Relaxed structures: YAuCuSi2

Films of YAuCuSi2 with (100) faces were cut to different thicknesses. Each has the bulk's composition, and bare surfaces. The in-plane lattice was held at the bulk's, and all atoms relaxed.

YAuCuSi2 (I-4m2), relaxed in PBEsol:
{"group": "I-4m2", "cell": {"a": 4.033, "c": 10.196}, "sites": [["Au", "2d", 0, 0.5, 0.75], ["Cu", "2c", 0, 0.5, 0.25], ["Si", "4e", 0, 0, 0.3871], ["Y", "2a", 0, 0, 0]]}

The (100) surface of YAuCuSi2 (I-4m2), 6.1 Å film, relaxed in r2SCAN:
15
Lattice="4.0699 0 0 0 10.2256 0 0 0 17.0334" pbc="T T F"
Si 2.035 1.208 6.26
Si 2.035 9.095 6.391
Au 0 7.721 6.541
Cu 0 2.382 6.633
Y 2.035 5.171 6.687
Au 2.035 2.453 8.517
Si 0 3.924 8.517
Si 0 6.289 8.517
Cu 2.035 7.758 8.517
Y 0 10.224 8.517
Y 2.035 5.171 10.346
Cu 0 2.382 10.401
Au 0 7.721 10.493
Si 2.035 9.095 10.642
Si 2.035 1.208 10.773

The (100) surface of YAuCuSi2 (I-4m2), 6.1 Å film, relaxed in PBEsol:
15
Lattice="4.0331 0 0 0 10.1963 0 0 0 17.0334" pbc="T T F"
Si 2.017 1.221 6.256
Si 2.017 9.069 6.402
Au 0 7.697 6.541
Cu 0 2.395 6.636
Y 2.017 5.135 6.701
Y 0 -0.001 8.517
Au 2.017 2.423 8.517
Si 0 3.91 8.517
Si 0 6.272 8.517
Cu 2.017 7.734 8.517
Y 2.017 5.135 10.333
Cu 0 2.395 10.397
Au 0 7.697 10.492
Si 2.017 9.069 10.631
Si 2.017 1.221 10.778

The (100) surface of YAuCuSi2 (I-4m2), 8.1 Å film, relaxed in r2SCAN:
20
Lattice="4.0699 0 0 0 10.2256 0 0 0 19.0501" pbc="T T F"
Si 2.035 9.251 6.339
Si 2.035 1.37 6.357
Au 0 7.941 6.506
Cu 0 2.476 6.647
Y 2.035 4.744 6.634
Si 0 6.193 8.259
Cu 2.035 7.663 8.341
Y 0 0.069 8.592
Si 0 3.87 8.553
Au 2.035 2.438 8.751
Au 0 7.551 10.299
Y 2.035 5.182 10.458
Si 2.035 8.982 10.497
Cu 0 2.55 10.709
Si 2.035 1.08 10.791
Cu 2.035 7.589 12.404
Y 0 9.857 12.416
Au 2.035 2.828 12.545
Si 0 4.138 12.711
Si 0 6.482 12.693

The (100) surface of YAuCuSi2 (I-4m2), 8.1 Å film, relaxed in PBEsol:
20
Lattice="4.0331 0 0 0 10.1963 0 0 0 19.0501" pbc="T T F"
Si 2.017 1.361 6.354
Si 2.017 9.204 6.381
Au 0 7.875 6.517
Cu 0 2.478 6.661
Y 2.017 4.794 6.661
Si 0 6.186 8.298
Cu 2.017 7.643 8.381
Y 0 0.051 8.596
Si 0 3.866 8.564
Au 2.017 2.426 8.712
Au 0 7.524 10.338
Y 2.017 5.149 10.454
Si 2.017 8.964 10.486
Cu 0 2.545 10.669
Si 2.017 1.088 10.752
Cu 2.017 7.576 12.389
Y 0 9.893 12.389
Au 2.017 2.777 12.533
Si 0 4.105 12.669
Si 0 6.459 12.696

The (100) surface of YAuCuSi2 (I-4m2), 10.1 Å film, relaxed in r2SCAN:
25
Lattice="4.0699 0 0 0 10.2256 0 0 0 21.0668" pbc="T T F"
Si 2.035 1.223 6.243
Si 2.035 9.101 6.368
Au 0 7.76 6.524
Cu 0 2.376 6.604
Y 2.035 5.148 6.668
Y 0 0.009 8.498
Au 2.035 2.502 8.498
Si 0 3.939 8.458
Si 0 6.272 8.462
Cu 2.035 7.707 8.507
Si 2.035 1.139 10.533
Cu 0 2.58 10.533
Y 2.035 5.099 10.533
Au 0 7.635 10.533
Si 2.035 9.065 10.533
Y 0 0.009 12.568
Au 2.035 2.502 12.569
Si 0 3.939 12.609
Si 0 6.272 12.605
Cu 2.035 7.707 12.559
Y 2.035 5.148 14.398
Cu 0 2.376 14.463
Au 0 7.76 14.542
Si 2.035 9.101 14.699
Si 2.035 1.223 14.824

The (100) surface of YAuCuSi2 (I-4m2), 10.1 Å film, relaxed in PBEsol:
25
Lattice="4.0331 0 0 0 10.1963 0 0 0 21.0668" pbc="T T F"
Si 2.017 1.236 6.26
Si 2.017 9.081 6.403
Au 0 7.735 6.543
Cu 0 2.392 6.625
Y 2.017 5.116 6.698
Y 0 0.008 8.524
Au 2.017 2.487 8.507
Si 0 3.926 8.488
Si 0 6.254 8.477
Cu 2.017 7.68 8.518
Si 2.017 1.134 10.533
Cu 0 2.565 10.533
Y 2.017 5.083 10.533
Au 0 7.614 10.533
Si 2.017 9.035 10.533
Y 0 0.008 12.543
Cu 2.017 7.68 12.549
Au 2.017 2.487 12.559
Si 0 3.926 12.579
Si 0 6.254 12.59
Cu 0 2.392 14.442
Y 2.017 5.116 14.368
Au 0 7.735 14.524
Si 2.017 9.081 14.664
Si 2.017 1.236 14.806

The (100) surface of YAuCuSi2 (I-4m2), 12.1 Å film, relaxed in r2SCAN:
30
Lattice="4.0699 0 0 0 10.2256 0 0 0 23.0835" pbc="T T F"
Si 2.035 1.225 6.246
Si 2.035 9.093 6.366
Au 0 7.756 6.493
Cu 0 2.371 6.587
Y 2.035 5.16 6.644
Si 0 3.937 8.432
Si 0 6.281 8.437
Y 0 0.008 8.522
Au 2.035 2.504 8.499
Cu 2.035 7.719 8.504
Si 2.035 1.145 10.541
Cu 0 2.555 10.52
Y 2.035 5.107 10.497
Au 0 7.653 10.507
Si 2.035 9.064 10.537
Si 0 3.951 12.546
Si 0 6.258 12.543
Au 2.035 2.54 12.577
Cu 2.035 7.667 12.564
Y 0 10.22 12.587
Si 2.035 1.168 14.646
Cu 0 2.606 14.579
Y 2.035 5.121 14.562
Au 0 7.617 14.584
Si 2.035 9.05 14.652
Y 0 0.048 16.439
Cu 2.035 7.484 16.497
Au 2.035 2.643 16.591
Si 0 3.981 16.717
Si 0 6.338 16.838

The (100) surface of YAuCuSi2 (I-4m2), 12.1 Å film, relaxed in PBEsol:
30
Lattice="4.0331 0 0 0 10.1963 0 0 0 23.0835" pbc="T T F"
Si 2.017 1.24 6.273
Si 2.017 9.076 6.407
Au 0 7.731 6.519
Cu 0 2.392 6.618
Y 2.017 5.122 6.684
Au 2.017 2.489 8.519
Si 0 3.923 8.479
Si 0 6.262 8.459
Cu 2.017 7.691 8.518
Y 0 0.008 8.553
Si 2.017 1.14 10.55
Cu 0 2.545 10.534
Y 2.017 5.092 10.508
Au 0 7.629 10.513
Si 2.017 9.035 10.539
Si 0 3.937 12.544
Si 0 6.238 12.534
Cu 2.017 7.643 12.549
Au 2.017 2.531 12.571
Y 0 10.19 12.575
Y 2.017 5.107 14.531
Si 2.017 1.164 14.624
Cu 0 2.592 14.565
Au 0 7.587 14.565
Si 2.017 9.022 14.604
Y 0 0.024 16.4
Cu 2.017 7.49 16.465
Au 2.017 2.632 16.565
Si 0 3.977 16.677
Si 0 6.338 16.811
